Orthorhombic SnGeO2Se2 from first principles

This crystal was built from PbGeO2S2 (Cmmm; itself made from GeO2 by substitution) by replacing Pb by Sn, then replacing S by Se.

How was it computed?
Structure relaxed by PBE in the program VASP. Relaxed separately: the machine-learned potential SevenNet-0.

Computing times, on virtual CPUs of a shared server
Method | k-points | One run
PBE (VASP) | 7×7×10 | 3.9 min on 1 CPU
MS2 (VASP) | 7×7×10 | 2.4 min on 4 CPUs
SevenNet-0 | n/a | under 1 s on 1 CPU
One run is the wall time to compute the 6-atom cell from scratch, at fixed geometry with those k-points, plus any analysis of its bands, orbitals and charges, which differs between methods.

A machine-learned potential finds that this structure, once disturbed, distorts and gains at least 226 meV per atom. The density of states is a broadened average over interpolated bands, and can be 20% or more from the value at the Fermi level itself.

Where are the atoms?
The crystal is orthorhombic (Cmmm). Its primitive cell in fractional coordinates:
a, b, c = 5.598, 5.598, 3.616 Å; α, β, γ = 90°, 90°, 108.97°
O 0.8002 0.8002 0.5
O 0.1998 0.1998 0.5
Se 0.3055 0.6945 0
Se 0.6945 0.3055 0
Ge 0.5 0.5 0.5
Sn 0 0 0

What does the calculation predict?
Formation energy (eV/atom): PBE gives −0.596, SevenNet-0 gives −0.653
Volume per atom (Å³): PBE gives 17.86, SevenNet-0 gives 18.08
Density of states at E_F (states/eV per atom): PBE gives 0.43

It has no band gap in PBE.

What is known of its stability?
At 0 K, SevenNet-0 finds it unstable, with imaginary vibration at the zone centre (down to 51i cm⁻¹).